Relaxed structures: Na2AgTlF6

Hydrostatic pressure was applied to Na2AgTlF6. The atoms and the lattice relaxed at each pressure.

Na2AgTlF6 (R3), at 2.5 GPa, relaxed in HSE06 (VASP):
{"group": "R3", "cell": {"a": 5.806, "c": 15.046}, "sites": [["Ag", "3a", 0, 0, 0.7821], ["F", "9b", 0.0088, 0.3574, 0.5689], ["F", "9b", 0.0654, 0.6924, 0.062], ["Na", "3a", 0, 0, 0.5079], ["Na", "3a", 0, 0, 0.9989], ["Tl", "3a", 0, 0, 0.2984]]}

Na2AgTlF6 (R3), at 2.5 GPa, relaxed in PBEsol (GPAW):
{"group": "R3", "cell": {"a": 5.792, "c": 14.783}, "sites": [["Ag", "3a", 0, 0, 0.2168], ["F", "9b", 0.0193, 0.7264, 0.6035], ["F", "9b", 0.0319, 0.348, 0.7667], ["Na", "3a", 0, 0, 0.4904], ["Na", "3a", 0, 0, 0.9994], ["Tl", "3a", 0, 0, 0.7027]]}

Na2AgTlF6 (R3), at 2.5 GPa, relaxed in r2SCAN (VASP):
{"group": "R3", "cell": {"a": 5.785, "c": 14.531}, "sites": [["Ag", "3a", 0, 0, 0.7778], ["F", "9b", 0.0097, 0.3151, 0.901], ["F", "9b", 0.0672, 0.6973, 0.0647], ["Na", "3a", 0, 0, 0.5096], ["Na", "3a", 0, 0, 0.9996], ["Tl", "3a", 0, 0, 0.2957]]}

Na2AgTlF6 (R3), at 5 GPa, relaxed in HSE06 (VASP):
{"group": "R3", "cell": {"a": 5.771, "c": 14.494}, "sites": [["Ag", "3a", 0, 0, 0.7764], ["F", "9b", 0.0114, 0.3197, 0.9017], ["F", "9b", 0.0687, 0.6981, 0.0642], ["Na", "3a", 0, 0, 0.5102], ["Na", "3a", 0, 0, 0.9992], ["Tl", "3a", 0, 0, 0.2963]]}

Na2AgTlF6 (R3), at 5 GPa, relaxed in PBEsol (GPAW):
{"group": "R3", "cell": {"a": 5.784, "c": 14.038}, "sites": [["Ag", "3a", 0, 0, 0.7739], ["F", "9b", 0.015, 0.3141, 0.899], ["F", "9b", 0.0648, 0.6928, 0.0661], ["Na", "3a", 0, 0, 0.0017], ["Na", "3a", 0, 0, 0.5146], ["Tl", "3a", 0, 0, 0.2945]]}

Na2AgTlF6 (R3), at 5 GPa, relaxed in r2SCAN (VASP):
{"group": "R3", "cell": {"a": 5.774, "c": 13.85}, "sites": [["Ag", "3a", 0, 0, 0.7693], ["F", "9b", 0.0075, 0.3105, 0.9004], ["F", "9b", 0.0706, 0.702, 0.0674], ["Na", "3a", 0, 0, 0.0004], ["Na", "3a", 0, 0, 0.514], ["Tl", "3a", 0, 0, 0.2928]]}

Na2AgTlF6 (R3), at 7.5 GPa, relaxed in HSE06 (VASP):
{"group": "R3", "cell": {"a": 5.754, "c": 13.926}, "sites": [["Ag", "3a", 0, 0, 0.7698], ["F", "9b", 0.0094, 0.3152, 0.9011], ["F", "9b", 0.0712, 0.7017, 0.0664], ["Na", "3a", 0, 0, 0.0003], ["Na", "3a", 0, 0, 0.5136], ["Tl", "3a", 0, 0, 0.2939]]}

Na2AgTlF6 (R3), at 7.5 GPa, relaxed in PBEsol (GPAW):
{"group": "R3", "cell": {"a": 5.778, "c": 13.396}, "sites": [["Ag", "3a", 0, 0, 0.7653], ["F", "9b", 0.0141, 0.3098, 0.898], ["F", "9b", 0.0675, 0.696, 0.0686], ["Na", "3a", 0, 0, 0.0034], ["Na", "3a", 0, 0, 0.5199], ["Tl", "3a", 0, 0, 0.2915]]}

Na2AgTlF6 (R3), at 7.5 GPa, relaxed in r2SCAN (VASP):
{"group": "R3", "cell": {"a": 5.756, "c": 13.347}, "sites": [["Ag", "3a", 0, 0, 0.763], ["F", "9b", 0.0055, 0.3064, 0.9], ["F", "9b", 0.0719, 0.7043, 0.0694], ["Na", "3a", 0, 0, 0.0017], ["Na", "3a", 0, 0, 0.5169], ["Tl", "3a", 0, 0, 0.29]]}
